Relaxed structures: Ta4Rh

In Ta4Rh, every Ta atom was replaced by V, Nb or W. Each began in the structure of Ta4Rh, and the atoms and the lattice relaxed within its symmetry.

Ta4Rh (I4/m), relaxed in optB88-vdW (VASP):
{"group": "I4/m", "cell": {"a": 7.201, "c": 3.333}, "sites": [["Rh", "2a", 0, 0, 0], ["Ta", "8h", 0.0987, 0.7011, 0.5]]}

Ta4Rh (I4/m), relaxed in MS0 (VASP):
{"group": "I4/m", "cell": {"a": 7.117, "c": 3.295}, "sites": [["Rh", "2a", 0, 0, 0], ["Ta", "8h", 0.0995, 0.7008, 0.5]]}

Ta4Rh (I4/m), relaxed in r2SCAN+SOC (our DFT code):
{"group": "I4/m", "cell": {"a": 7.177, "c": 3.312}, "sites": [["Rh", "2a", 0, 0, 0], ["Ta", "8h", 0.0981, 0.7018, 0.5]]}

Ta4Rh (I4/m), relaxed in rev-vdW-DF2 (CP2K):
{"group": "I4/m", "cell": {"a": 7.175, "c": 3.316}, "sites": [["Rh", "2a", 0, 0, 0], ["Ta", "8h", 0.0986, 0.7013, 0.5]]}

V4Rh (I4/m), relaxed in PBEsol (our DFT code):
{"group": "I4/m", "cell": {"a": 6.598, "c": 2.968}, "sites": [["Rh", "2a", 0, 0, 0], ["V", "8h", 0.1036, 0.6939, 0.5]]}

V4Rh (I4/m), relaxed in r2SCAN+SOC (our DFT code):
{"group": "I4/m", "cell": {"a": 6.64, "c": 2.988}, "sites": [["Rh", "2a", 0, 0, 0], ["V", "8h", 0.1028, 0.6944, 0.5]]}

V4Rh (I4/m), relaxed in HSE06 (our DFT code):
{"group": "I4/m", "cell": {"a": 6.608, "c": 2.967}, "sites": [["Rh", "2a", 0, 0, 0], ["V", "8h", 0.1029, 0.6943, 0.5]]}

Nb4Rh (I4/m), relaxed in PBEsol (our DFT code):
{"group": "I4/m", "cell": {"a": 7.122, "c": 3.293}, "sites": [["Nb", "8h", 0.1022, 0.7004, 0.5], ["Rh", "2a", 0, 0, 0]]}

Nb4Rh (I4/m), relaxed in r2SCAN+SOC (our DFT code):
{"group": "I4/m", "cell": {"a": 7.183, "c": 3.318}, "sites": [["Nb", "8h", 0.1015, 0.7009, 0.5], ["Rh", "2a", 0, 0, 0]]}

Nb4Rh (I4/m), relaxed in HSE06 (our DFT code):
{"group": "I4/m", "cell": {"a": 7.154, "c": 3.303}, "sites": [["Nb", "8h", 0.1012, 0.701, 0.5], ["Rh", "2a", 0, 0, 0]]}

W4Rh (I4/m), unstable to distortion according to a learned potential, relaxed in optB88-vdW (VASP):
{"group": "I4/m", "cell": {"a": 7.034, "c": 3.21}, "sites": [["Rh", "2a", 0, 0, 0], ["W", "8h", 0.1057, 0.6943, 0.5]]}

W4Rh (I4/m), unstable to distortion according to a learned potential, relaxed in MS0 (VASP):
{"group": "I4/m", "cell": {"a": 6.945, "c": 3.188}, "sites": [["Rh", "2a", 0, 0, 0], ["W", "8h", 0.1063, 0.6946, 0.5]]}

W4Rh (I4/m), unstable to distortion according to a learned potential, relaxed in HSE06 (our DFT code):
{"group": "I4/m", "cell": {"a": 6.988, "c": 3.172}, "sites": [["Rh", "2a", 0, 0, 0], ["W", "8h", 0.1048, 0.6945, 0.5]]}

W4Rh (I4/m), unstable to distortion according to a learned potential, relaxed in rev-vdW-DF2 (CP2K):
{"group": "I4/m", "cell": {"a": 6.998, "c": 3.194}, "sites": [["Rh", "2a", 0, 0, 0], ["W", "8h", 0.1057, 0.6944, 0.5]]}

V4Rh (I4/m), held on the lattice of Ta4Rh, relaxed in r2SCAN (our DFT code):
{"group": "I4/m", "cell": {"a": 7.176, "c": 3.316}, "sites": [["Rh", "2a", 0, 0, 0], ["V", "8h", 0.0965, 0.6933, 0.5]]}

V4Rh (I4/m), held on the lattice of Ta4Rh, relaxed in PBEsol (our DFT code):
{"group": "I4/m", "cell": {"a": 7.131, "c": 3.297}, "sites": [["Rh", "2a", 0, 0, 0], ["V", "8h", 0.0968, 0.6927, 0.5]]}

V4Rh (I4/m), held on the lattice of Ta4Rh, relaxed in r2SCAN+SOC (our DFT code):
{"group": "I4/m", "cell": {"a": 7.177, "c": 3.312}, "sites": [["Rh", "2a", 0, 0, 0], ["V", "8h", 0.0962, 0.6929, 0.5]]}

V4Rh (I4/m), held on the lattice of Ta4Rh, relaxed in HSE06 (our DFT code):
{"group": "I4/m", "cell": {"a": 7.169, "c": 3.318}, "sites": [["Rh", "2a", 0, 0, 0], ["V", "8h", 0.0934, 0.6885, 0.5]]}
